Relaxed structures: ScFe6Ge6

In ScFe6Ge6, the spins of the Fe atoms were started parallel, alternating in sign from one plane of Fe to the next, or absent. The atoms, the lattice and the sizes of the moments relaxed in each state.

ScFe6Ge6 (P6/mmm), spins ferromagnetic, relaxed in PBE (GPAW):
{"group": "P6/mmm", "cell": {"a": 5.064, "c": 8.103}, "sites": [["Fe", "6i", 0, 0.5, 0.2486], ["Ge", "2c", "1/3", "2/3", 0], ["Ge", "2d", "1/3", "2/3", 0.5], ["Ge", "2e", 0, 0, 0.342], ["Sc", "1a", 0, 0, 0]]}

ScFe6Ge6 (P6/mmm), spins ferromagnetic, relaxed in r2SCAN (VASP):
{"group": "P6/mmm", "cell": {"a": 5.061, "c": 8.139}, "sites": [["Fe", "6i", 0, 0.5, 0.2489], ["Ge", "2c", "1/3", "2/3", 0], ["Ge", "2d", "1/3", "2/3", 0.5], ["Ge", "2e", 0, 0, 0.3431], ["Sc", "1a", 0, 0, 0]]}

ScFe6Ge6 (P6/mmm), spins alternating (0001) planes, relaxed in PBE (GPAW):
{"group": "P6/mmm", "cell": {"a": 5.05, "c": 8.099}, "sites": [["Fe", "6i", 0, 0.5, 0.2492], ["Ge", "2c", "1/3", "2/3", 0], ["Ge", "2d", "1/3", "2/3", 0.5], ["Ge", "2e", 0, 0, 0.3416], ["Sc", "1a", 0, 0, 0]]}

ScFe6Ge6 (P6/mmm), spins alternating (0001) planes, relaxed in r2SCAN (VASP):
{"group": "P6/mmm", "cell": {"a": 5.068, "c": 8.101}, "sites": [["Fe", "6i", 0, 0.5, 0.2491], ["Ge", "2c", "1/3", "2/3", 0], ["Ge", "2d", "1/3", "2/3", 0.5], ["Ge", "2e", 0, 0, 0.3417], ["Sc", "1a", 0, 0, 0]]}

ScFe6Ge6 (P6/mmm), no spin, relaxed in PBE (GPAW):
{"group": "P6/mmm", "cell": {"a": 5.059, "c": 7.832}, "sites": [["Fe", "6i", 0, 0.5, 0.2483], ["Ge", "2c", "1/3", "2/3", 0], ["Ge", "2d", "1/3", "2/3", 0.5], ["Ge", "2e", 0, 0, 0.3409], ["Sc", "1a", 0, 0, 0]]}

ScFe6Ge6 (P6/mmm), no spin, relaxed in r2SCAN (VASP):
{"group": "P6/mmm", "cell": {"a": 5.015, "c": 7.727}, "sites": [["Fe", "6i", 0, 0.5, 0.2486], ["Ge", "2c", "1/3", "2/3", 0], ["Ge", "2d", "1/3", "2/3", 0.5], ["Ge", "2e", 0, 0, 0.3412], ["Sc", "1a", 0, 0, 0]]}
